Computed properties of Sb2Ga2P3As (P3m1)

Sb2Ga2P3As was modelled from In2Ga2P3As (P3m1; itself made from GaP by substitution) by replacing In by Sb.

r2SCAN: meta-GGA DFT (VASP), gave the structure
PBEsol: plane-wave DFT (Quantum ESPRESSO), relaxed for itself
PET-OMAD-S: machine-learned potential, relaxed for itself

Computing times, on virtual CPUs of a shared AMD EPYC server
Method | k-points | One run
r2SCAN (VASP) | 12×12×3 | not given
PBEsol (Quantum ESPRESSO) | 12×12×3 | 5.2 min on 8 CPUs
r2SCAN+D3(BJ) (VASP) | 12×12×3 | not given
TASK (VASP) | 12×12×3 | not given
HSE06 (VASP) | 7×7×2 | not given
PET-OMAD-S | n/a | under 1 s on 1 CPU
One run is the wall time to compute the 8-atom cell from scratch, at fixed geometry with those k-points, plus any analysis of its bands, orbitals and charges, which differs between methods.

A machine-learned potential finds that this structure, once disturbed, distorts and gains at least 51 meV per atom. The formation energy's elemental references include orthorhombic P. The density of states is a broadened average over interpolated bands, and can be 20% or more from the value at the Fermi level itself.

The crystal is trigonal (P3m1). Its primitive cell in extended XYZ format, in Å:
8
Lattice="3.8461 0 0 -1.923 3.3308 0 0 0 16.574" pbc="T T T"
P 1.923 1.11 3.024
P 0 0 16.39
P 1.923 1.11 11.517
Ga 0 0 3.696
Ga 1.923 1.11 0.494
As 0 0 6.302
Sb 0 0 12.903
Sb 1.923 1.11 7.793

Formation energy (eV/atom): r2SCAN gives −0.038, PBEsol gives 0.024, PET-OMAD-S gives 0.013
Volume per atom (Å³): r2SCAN gives 26.54, PBEsol gives 24.44, PET-OMAD-S gives 25.51
Density of states at E_F (states/eV per atom): r2SCAN gives 0.35, PBEsol gives 0.35

It has no band gap in r2SCAN.

At 0 K, PET-OMAD-S finds a vibration that is very soft or unstable.